MnPb4 (Im-3m)

MnPb4 was built from MnGa4 (Im-3m) by replacing Ga by Ge, then replacing Ge by Pb.

Our DFT code relaxed the cell in PBEsol, with our DFT code's soft PAW datasets, plane waves to 420 eV, Gaussian smearing of 0.1 eV. That geometry also served for PBEsol+SOC (VASP). A copy was also relaxed with the hybrid HSE06 (our DFT code).

Computing times, on virtual CPUs of a shared AMD EPYC server
Method | k-points | One run
PBEsol (our DFT code) | 10×10×10 | 50 s on 1 CPU
PBEsol+SOC (VASP) | 10×10×10 | not given
r2SCAN (our DFT code) | 10×10×10 | 51 s on 1 CPU
HSE06 (our DFT code) | 8×8×8 | 49 s on 16 CPUs
PBEsol+DMFT (w2dynamics) | 10×10×10 | not given
One run is the wall time to compute the 5-atom cell from scratch, at fixed geometry with those k-points, plus any analysis of its bands, orbitals and charges, which differs between methods. DMFT's k-points and times are for primitive cells, which can have fewer atoms, and one run covers its bands and all the iterations of its loop.

A machine-learned potential finds that this structure, once disturbed, distorts and gains at least 22 meV per atom. The formation energy's elemental references include antiferromagnetic fcc Mn. HSE06 tends to make a metal's bands too wide and its moments too large, so a GGA is often nearer to measurement. The density of states is a broadened average over interpolated bands, and can be 20% or more from the value at the Fermi level itself. Bulk MnPb4 was computed with parallel spins. At its relaxed geometry under PBEsol, the lower of two antiparallel starts ends about 145 meV per magnetic atom higher, and no other order was tried.

The crystal is cubic (Im-3m). Its primitive cell in extended XYZ format, in Å:
5
Lattice="-3.2878 3.2878 3.2878 3.2878 -3.2878 3.2878 3.2878 3.2878 -3.2878" pbc="T T T"
Mn 0 0 0
Pb 1.644 1.644 1.644
Pb -1.644 1.644 1.644
Pb 1.644 1.644 -1.644
Pb 1.644 -1.644 1.644

Property | PBEsol | HSE06 | PBEsol+SOC
Formation energy (eV/atom) | 0.290 | 0.161 | n/a
Spin moment per atom (μB) | 0.76 | 0.85 | 0.74
Volume per atom (Å³) | 28.43 | 30.48 | n/a
Bulk modulus (GPa) | 47 | 40 | n/a
Density of states at E_F (states/eV per atom) | 0.58 | 0.37 | 0.49

It has no band gap in PBEsol, and the states at the Fermi level are mainly Pb p and Mn d. It has none in HSE06 either. OFR2 in the program VASP has no result, as it failed a test of convergence. Dynamical mean-field theory (PBEsol+DMFT in w2dynamics; U = 6 eV and J = 0.76 eV on Mn d) describes the paramagnet at 600 K. Such results depend on U and J. The paramagnet is a bad metal, in which d electrons of Mn scatter too strongly to form quasiparticles, so it has no mass enhancement. It has unscreened d moments of up to 3.5 μB.

At 0 K, PBEsol finds it unstable, with imaginary vibration at the zone centre (down to 34i cm⁻¹). In PBEsol it is unstable against its elements.